Computed properties of W2Cu5Pt7Au2 (I-42m)

This crystal was modelled from WPt6Ni (P4/mmm) by replacing 41.7% of the Pt by Cu in an ordered pattern, then replacing Ni by Au.

r2SCAN: meta-GGA DFT (VASP), gave the structure
PBEsol: plane-wave DFT (Quantum ESPRESSO), relaxed for itself
PET-OMat-S: machine-learned potential, relaxed for itself
optB88-vdW: plane-wave DFT (VASP), at the r2SCAN geometry

Computing times, on virtual CPUs of a shared Intel Xeon server
Method | k-points | One run
r2SCAN (VASP) | 6×6×6 | not given
r2SCAN (GPAW) | 6×6×6 | 16 min on 8 CPUs
PBEsol (Quantum ESPRESSO) | 6×6×6 | not given
optB88-vdW (VASP) | 6×6×6 | not given
MS1 (VASP) | 6×6×6 | not given
PET-OMat-S | n/a | under 1 s on 1 CPU
One run is the wall time to compute the 16-atom cell from scratch, at fixed geometry with those k-points, plus any analysis of its bands, orbitals and charges, which differs between methods.

The density of states is a broadened average over interpolated bands, and can be 20% or more from the value at the Fermi level itself.

The crystal is tetragonal, I-42m (No. 121), with a = 5.451 Å, c = 15.694 Å. Its sites are Au 4c (0, 1/2, 0); W 4d (0, 1/2, 1/4); Pt 4e (0, 0, 0.2470), 2b (0, 0, 1/2), 8i (0.253, 0.253, 0.1300); Cu 2a (0, 0, 0), 8i (0.252, 0.252, 0.3762).

Property | r2SCAN | PBEsol | PET-OMat-S | optB88-vdW
Formation energy (eV/atom) | −0.071 | −0.074 | −0.075 | n/a
Volume per atom (Å³) | 14.57 | 14.25 | 14.85 | n/a
Bulk modulus (GPa) | n/a | n/a | 201 | n/a
Density of states within 0.4 eV of E_F (states/eV per atom) | 0.61 | 0.64 | n/a | 0.66

It has no band gap in r2SCAN, and the states at the Fermi level are mainly Pt d and W d.

At 0 K, PET-OMat-S finds no imaginary vibration in a supercell of 64 atoms.